Relaxed structures: NaBa4CuC2O10

Hydrostatic pressure was applied to NaBa4CuC2O10. The atoms and the lattice relaxed at each pressure.

NaBa4CuC2O10 (I-42m), relaxed in r2SCAN:
{"group": "I-42m", "cell": {"a": 5.826, "c": 15.424}, "sites": [["Ba", "8h", 0, 0.5, 0.1173], ["C", "4e", 0, 0, 0.2322], ["Cu", "2b", 0, 0, 0.5], ["Na", "2a", 0, 0, 0], ["O", "4e", 0, 0, 0.148], ["O", "8i", 0.1367, 0.1367, 0.2722], ["O", "8i", 0.2229, 0.2229, 0.5024]]}

NaBa4CuC2O10 (I-42m), relaxed in r2SCAN+D3(BJ)+SOC:
{"group": "I-42m", "cell": {"a": 5.802, "c": 15.35}, "sites": [["Ba", "8h", 0, 0.5, 0.1175], ["C", "4e", 0, 0, 0.2321], ["Cu", "2b", 0, 0, 0.5], ["Na", "2a", 0, 0, 0], ["O", "4e", 0, 0, 0.1476], ["O", "8i", 0.1372, 0.1372, 0.2723], ["O", "8i", 0.2234, 0.2234, 0.5024]]}

NaBa4CuC2O10 (I-42m), at 3 GPa, relaxed in r2SCAN:
{"group": "I-42m", "cell": {"a": 5.76, "c": 15.224}, "sites": [["Ba", "8h", 0, 0.5, 0.118], ["C", "4e", 0, 0, 0.2319], ["Cu", "2b", 0, 0, 0.5], ["Na", "2a", 0, 0, 0], ["O", "4e", 0, 0, 0.1469], ["O", "8i", 0.1381, 0.1381, 0.2724], ["O", "8i", 0.2241, 0.2241, 0.5023]]}

NaBa4CuC2O10 (I-42m), at 3 GPa, relaxed in PBEsol:
{"group": "I-42m", "cell": {"a": 5.719, "c": 15.114}, "sites": [["Ba", "8h", 0, 0.5, 0.1178], ["C", "4e", 0, 0, 0.2331], ["Cu", "2b", 0, 0, 0.5], ["Na", "2a", 0, 0, 0], ["O", "4e", 0, 0, 0.1472], ["O", "8i", 0.1396, 0.1396, 0.2739], ["O", "8i", 0.2251, 0.2251, 0.5026]]}

NaBa4CuC2O10 (I-42m), at 3 GPa, relaxed in r2SCAN+D3(BJ)+SOC:
{"group": "I-42m", "cell": {"a": 5.739, "c": 15.158}, "sites": [["Ba", "8h", 0, 0.5, 0.1182], ["C", "4e", 0, 0, 0.2319], ["Cu", "2b", 0, 0, 0.5], ["Na", "2a", 0, 0, 0], ["O", "4e", 0, 0, 0.1466], ["O", "8i", 0.1386, 0.1386, 0.2725], ["O", "8i", 0.2245, 0.2245, 0.5023]]}

NaBa4CuC2O10 (I-42m), at 6 GPa, relaxed in r2SCAN:
{"group": "I-42m", "cell": {"a": 5.704, "c": 15.057}, "sites": [["Ba", "8h", 0, 0.5, 0.1186], ["C", "4e", 0, 0, 0.2317], ["Cu", "2b", 0, 0, 0.5], ["Na", "2a", 0, 0, 0], ["O", "4e", 0, 0, 0.146], ["O", "8i", 0.1394, 0.1394, 0.2725], ["O", "8i", 0.2251, 0.2251, 0.5023]]}

NaBa4CuC2O10 (I-42m), at 6 GPa, relaxed in PBEsol:
{"group": "I-42m", "cell": {"a": 5.663, "c": 14.948}, "sites": [["Ba", "8h", 0, 0.5, 0.1184], ["C", "4e", 0, 0, 0.2328], ["Cu", "2b", 0, 0, 0.5], ["Na", "2a", 0, 0, 0], ["O", "4e", 0, 0, 0.1462], ["O", "8i", 0.1409, 0.1409, 0.2739], ["O", "8i", 0.2261, 0.2261, 0.5026]]}

NaBa4CuC2O10 (I-42m), at 6 GPa, relaxed in r2SCAN+D3(BJ)+SOC:
{"group": "I-42m", "cell": {"a": 5.685, "c": 14.997}, "sites": [["Ba", "8h", 0, 0.5, 0.1188], ["C", "4e", 0, 0, 0.2317], ["Cu", "2b", 0, 0, 0.5], ["Na", "2a", 0, 0, 0], ["O", "4e", 0, 0, 0.1458], ["O", "8i", 0.1398, 0.1398, 0.2725], ["O", "8i", 0.2255, 0.2255, 0.5023]]}

NaBa4CuC2O10 (I-42m), at 12 GPa, relaxed in r2SCAN:
{"group": "I-42m", "cell": {"a": 5.611, "c": 14.788}, "sites": [["Ba", "8h", 0, 0.5, 0.1195], ["C", "4e", 0, 0, 0.2314], ["Cu", "2b", 0, 0, 0.5], ["Na", "2a", 0, 0, 0], ["O", "4e", 0, 0, 0.1446], ["O", "8i", 0.1415, 0.1415, 0.2726], ["O", "8i", 0.2267, 0.2267, 0.5022]]}

NaBa4CuC2O10 (I-42m), at 12 GPa, relaxed in PBEsol:
{"group": "I-42m", "cell": {"a": 5.571, "c": 14.68}, "sites": [["Ba", "8h", 0, 0.5, 0.1194], ["C", "4e", 0, 0, 0.2323], ["Cu", "2b", 0, 0, 0.5], ["Na", "2a", 0, 0, 0], ["O", "4e", 0, 0, 0.1447], ["O", "8i", 0.143, 0.143, 0.2738], ["O", "8i", 0.2277, 0.2277, 0.5025]]}

NaBa4CuC2O10 (I-42m), at 12 GPa, relaxed in r2SCAN+D3(BJ)+SOC:
{"group": "I-42m", "cell": {"a": 5.594, "c": 14.737}, "sites": [["Ba", "8h", 0, 0.5, 0.1196], ["C", "4e", 0, 0, 0.2313], ["Cu", "2b", 0, 0, 0.5], ["Na", "2a", 0, 0, 0], ["O", "4e", 0, 0, 0.1444], ["O", "8i", 0.1418, 0.1418, 0.2726], ["O", "8i", 0.227, 0.227, 0.5022]]}
